Relaxed structures: LaYRu4

In LaYRu4, every Ru atom was replaced by Cu, Os or Ir. Each began in the structure of LaYRu4, and the atoms and the lattice relaxed within its symmetry.

LaYCu4 (F-43m), relaxed in r2SCAN:
{"group": "F-43m", "cell": {"a": 7.509}, "sites": [["Cu", "16e", 0.1231, 0.1231, 0.6231], ["La", "4a", 0, 0, 0], ["Y", "4c", 0.25, 0.25, 0.25]]}

LaYOs4 (F-43m), relaxed in PBEsol:
{"group": "F-43m", "cell": {"a": 7.589}, "sites": [["La", "4a", 0, 0, 0], ["Os", "16e", 0.1247, 0.1247, 0.6247], ["Y", "4c", 0.25, 0.25, 0.25]]}

LaYIr4 (F-43m), relaxed in r2SCAN:
{"group": "F-43m", "cell": {"a": 7.626}, "sites": [["Ir", "16e", 0.1247, 0.1247, 0.6247], ["La", "4a", 0, 0, 0], ["Y", "4c", 0.25, 0.25, 0.25]]}

LaYCu4 (F-43m), held on the lattice of LaYRu4, relaxed in PBEsol:
{"group": "F-43m", "cell": {"a": 7.535}, "sites": [["Cu", "16e", 0.1234, 0.1234, 0.6234], ["La", "4a", 0, 0, 0], ["Y", "4c", 0.25, 0.25, 0.25]]}

LaYCu4 (F-43m), held on the lattice of LaYRu4, relaxed in r2SCAN:
{"group": "F-43m", "cell": {"a": 7.599}, "sites": [["Cu", "16e", 0.1228, 0.1228, 0.6228], ["La", "4a", 0, 0, 0], ["Y", "4c", 0.25, 0.25, 0.25]]}
